Crystal record: Sc5Sb2As2S (Imm2)

This crystal was modelled from Sc5As4S (Immm) by replacing 50% of the As by Sb in an ordered pattern.

How was it computed?
VASP relaxed the cell in r2SCAN, with PBE PAW potentials (S, Sc_sv, As, Sb), a 450 eV cutoff, Gaussian smearing of 0.1 eV. A copy was also relaxed with PBEsol (VASP) and the machine-learned potential MACE-MPA-0.

Computing times, on virtual CPUs of a shared Intel Xeon server
Method | k-points | One run
r2SCAN (VASP) | 8×8×8 | 3.2 min on 6 CPUs
PBEsol (VASP) | 8×8×8 | 4.6 min on 2 CPUs
rMS-RPBEl (VASP) | 8×8×8 | 6.8 min on 4 CPUs
MACE-MPA-0 | n/a | under 1 s on 1 CPU
One run is the wall time to compute the 10-atom cell from scratch, at fixed geometry with those k-points, plus any analysis of its bands, orbitals and charges, which differs between methods.

The formation energy's elemental references include the S8 molecule. The density of states is a broadened average over interpolated bands, and can be 20% or more from the value at the Fermi level itself.

Where are the atoms?
{"space_group": "Imm2 (No. 44)", "abc_angstrom": [3.943, 5.637, 19.845], "angles": [90, 90, 90], "sites": [["S", "2b", 0.5, 0, 0.4982], ["Sc", "2a", 0, 0, 0.01], ["Sc", "2a", 0, 0, 0.7998], ["Sc", "2a", 0, 0, 0.2021], ["Sc", "2a", 0, 0, 0.5895], ["Sc", "2a", 0, 0, 0.3974], ["Sb", "2b", 0, 0.5, 0.4046], ["As", "2b", 0.5, 0, 0.1021], ["Sb", "2b", 0, 0.5, 0.195], ["As", "2b", 0.5, 0, 0.3013]]}

What is known of its stability?
At 0 K, MACE-MPA-0 finds no imaginary vibration in a supercell of 80 atoms. Its r2SCAN energy of mixing from Sc5As4S and Sc5Sb4S in the Immm structure is +37 meV/atom.

What does the calculation predict?
Property | Method and value
Formation energy (eV/atom) | r2SCAN gives −1.474, PBEsol gives −1.310, MACE-MPA-0 gives −1.254
Volume per atom (Å³) | r2SCAN gives 22.05, PBEsol gives 21.20, MACE-MPA-0 gives 22.13
Bulk modulus (GPa) | MACE-MPA-0 gives 72
Density of states within 0.4 eV of E_F (states/eV per atom) | r2SCAN gives 0.26, PBEsol gives 0.27

It has no band gap in r2SCAN, and the states at the Fermi level are mainly Sc d.